Relaxed structures: WO3

The amount of N in WO3 was varied, by putting it in place of one O atom (site 3 of 3) in cells of 32 and 16 atoms. In each cell the atoms and the lattice relaxed.

N substituting for O (site 3 of 3) in WO3 (P21/c), 4.17% N, spin-polarized, relaxed in PBEsol (VASP) (doubtful):
32
Lattice="-5.3583 5.3549 -0.0656 5.3796 5.376 0.0649 0.0999 -5.3647 -7.6863" pbc="T T T"
O 1.618 -1.523 -7.59
O 1.588 3.877 -7.649
O 0.067 -0.012 -5.998
W -1.131 1.367 -5.989
O 0.078 5.342 -5.981
W 4.075 1.208 -5.918
O -2.615 0.043 -5.787
O 2.708 0.013 -5.769
O 0.099 2.709 -5.777
O 0.047 -2.708 -5.737
W 1.389 -1.488 -5.565
O 2.784 2.699 -5.551
O -2.591 2.676 -5.535
W 1.556 4.056 -5.544
O -1.105 1.209 -3.886
O -1.187 6.547 -3.926
O 1.233 -1.19 -3.786
O 1.291 4.182 -3.785
O -2.637 2.663 -2.153
W -1.471 6.699 -2.162
W -1.149 1.358 -2.109
O 2.715 2.739 -2.116
O -2.652 5.322 -1.962
O 0.037 2.757 -1.918
O 2.707 5.445 -1.861
O 0.036 7.998 -1.932
W -4.003 3.852 -1.811
O 0.036 0.002 -1.736
W 1.381 4.183 -1.678
N 0.028 5.448 -1.657
O -1.468 1.487 -0.07
O -1.525 6.899 -0.054
